Relaxed structures: CeO2

In CeO2, every Ce atom was replaced by Zr, Sn or Hf. Each began in the structure of CeO2, and the atoms and the lattice relaxed within its symmetry.

CeO2 (Fm-3m), relaxed in r2SCAN+rVV10 (VASP):
{"group": "Fm-3m", "cell": {"a": 5.422}, "sites": [["Ce", "4a", 0, 0, 0], ["O", "8c", 0.25, 0.25, 0.25]]}

CeO2 (Fm-3m), relaxed in PBE (CP2K):
{"group": "Fm-3m", "cell": {"a": 5.478}, "sites": [["Ce", "4a", 0, 0, 0], ["O", "8c", 0.25, 0.25, 0.25]]}

SnO2 (Fm-3m), unstable to distortion according to a learned potential, relaxed in r2SCAN+rVV10 (VASP):
{"group": "Fm-3m", "cell": {"a": 5.048}, "sites": [["O", "8c", 0.25, 0.25, 0.25], ["Sn", "4a", 0, 0, 0]]}

SnO2 (Fm-3m), unstable to distortion according to a learned potential, relaxed in PBE (CP2K):
{"group": "Fm-3m", "cell": {"a": 5.204}, "sites": [["O", "8c", 0.25, 0.25, 0.25], ["Sn", "4a", 0, 0, 0]]}

HfO2 (Fm-3m), unstable to distortion according to a learned potential, relaxed in r2SCAN+rVV10 (VASP):
{"group": "Fm-3m", "cell": {"a": 5.024}, "sites": [["Hf", "4a", 0, 0, 0], ["O", "8c", 0.25, 0.25, 0.25]]}

HfO2 (Fm-3m), unstable to distortion according to a learned potential, relaxed in PBE (CP2K):
{"group": "Fm-3m", "cell": {"a": 5.048}, "sites": [["Hf", "4a", 0, 0, 0], ["O", "8c", 0.25, 0.25, 0.25]]}

ZrO2 (Fm-3m), held on the lattice of CeO2, relaxed in PBEsol (VASP):
{"group": "Fm-3m", "cell": {"a": 5.398}, "sites": [["O", "8c", 0.25, 0.25, 0.25], ["Zr", "4a", 0, 0, 0]]}

ZrO2 (Fm-3m), held on the lattice of CeO2, relaxed in r2SCAN+rVV10 (VASP):
{"group": "Fm-3m", "cell": {"a": 5.422}, "sites": [["O", "8c", 0.25, 0.25, 0.25], ["Zr", "4a", 0, 0, 0]]}

ZrO2 (Fm-3m), held on the lattice of CeO2, relaxed in PBE (CP2K):
{"group": "Fm-3m", "cell": {"a": 5.478}, "sites": [["O", "8c", 0.25, 0.25, 0.25], ["Zr", "4a", 0, 0, 0]]}
